Monoclinic Mg18FeCo4Ni3 from first principles

The starting structure is that of Co5Ni3Al18 (Cm), with the Co on one of its sites replaced by Fe, and Al replaced by Mg.

Method
VASP relaxed the atoms and the lattice in PBE, with PBE PAW potentials (Mg, Fe_pv, Co, Ni_pv), a 520 eV cutoff, Gaussian smearing of 0.1 eV and 6×6×2 k-points along the computed cell's own vectors. The spins are collinear and spin–orbit coupling is left out, so no moment has an orbital part. An atom's moment is the part within a sphere round it, so the atoms' moments needn't add up to the cell's. In a test, such moments on V to Ni lay typically 0.2 to 0.4 μB from measured ordered moments. In a test, a search of spin orders like the one below ended with antiparallel spins for three in four known antiferromagnets, and with parallel ones for seven in eight ferromagnets.

Computing times, on virtual CPUs of a shared Intel Xeon server
Method | k-points | Work | Runs | Total CPU time
PBE (VASP) | 6×6×2 | 1 cell of 26 atoms, relaxed | 12 | 44 h
A total includes any relaxation, mostly from another method's geometry, and further runs for band edges, spin states, other properties or references, whose cells and meshes can differ.

The atoms moved far, or the cell changed much in shape, as it relaxed. So its bonds may not be those of the starting structure. The PBE formation energy is against the pure elements, each relaxed by the same method, and has no fitted corrections. In a test on known compounds, such values lay typically 0.05 eV per atom from measured enthalpies, and over 0.18 in one case of ten.

Results
Property | Method and value
Net spin moment of the 26-atom cell | PBE gives 5.00 μB
Formation energy | PBE gives 0.081 eV/atom
Volume | PBE gives 17.75 Å³ per atom

In PBE the state given has antiparallel spins that don't cancel, and no gap or one of under 0.1 eV. Its spins started with sizes of 3 μB on Fe, 2.5 μB on Co and 1.5 μB on Ni. The crystal was first relaxed from a start with parallel spins, and two other patterns of signs were then tried at that geometry. The first state is the one given. The nearest other had antiparallel spins that don't cancel, with a net moment of 4.74 μB for this cell, and lay within 1 meV per atom of Co or Fe of it, above or below. So small a difference leaves the true order open. The relaxation kept the symmetry of the atoms and their starting spins. Any distortions of under 0.02 Å were then averaged out.

As the formation energy is positive, the crystal is unstable against its elements in this method.

Structure
The crystal is monoclinic (Cm). Its 26-atom cell in fractional coordinates:
a, b, c = 7.855, 7.855, 14.101 Å; α, β, γ = 94.82°, 94.82°, 32.16°
Mg 0.638 0.638 0.3021
Mg 0.6349 0.6349 0.8019
Mg 0.373 0.373 0.1985
Mg 0.3718 0.3718 0.7004
Mg 0.4549 0.4549 0.3928
Mg 0.4508 0.4508 0.896
Mg 0.5666 0.5666 0.0976
Mg 0.5572 0.5572 0.5967
Mg 0.26 0.26 0.3602
Mg 0.2571 0.2571 0.8589
Mg 0.7568 0.7568 0.1615
Mg 0.7571 0.7571 0.6598
Mg 0.0053 0.0053 0.2399
Mg 0.9999 0.9999 0.744
Mg 0.8849 0.8849 0.0199
Mg 0.8792 0.8792 0.5145
Mg 0.0958 0.0958 0.462
Mg 0.0938 0.0938 0.9625
Fe 0.1576 0.1576 0.6629
Co 0.8588 0.8588 0.3269
Co 0.8524 0.8524 0.8313
Co 0.1619 0.1619 0.1653
Co 0.2555 0.2555 0.0472
Ni 0.2623 0.2623 0.5477
Ni 0.7022 0.7022 0.4761
Ni 0.7121 0.7121 0.9734

Spin moments in μB, in the same order of atoms:
PBE: −0.01 −0.01 0.00 0.00 0.00 0.00 0.00 −0.01 0.00 −0.01 −0.01 −0.01 0.00 −0.01 0.00 0.00 0.00 0.00 2.42 −0.44 0.42 1.08 1.40 0.30 −0.04 0.22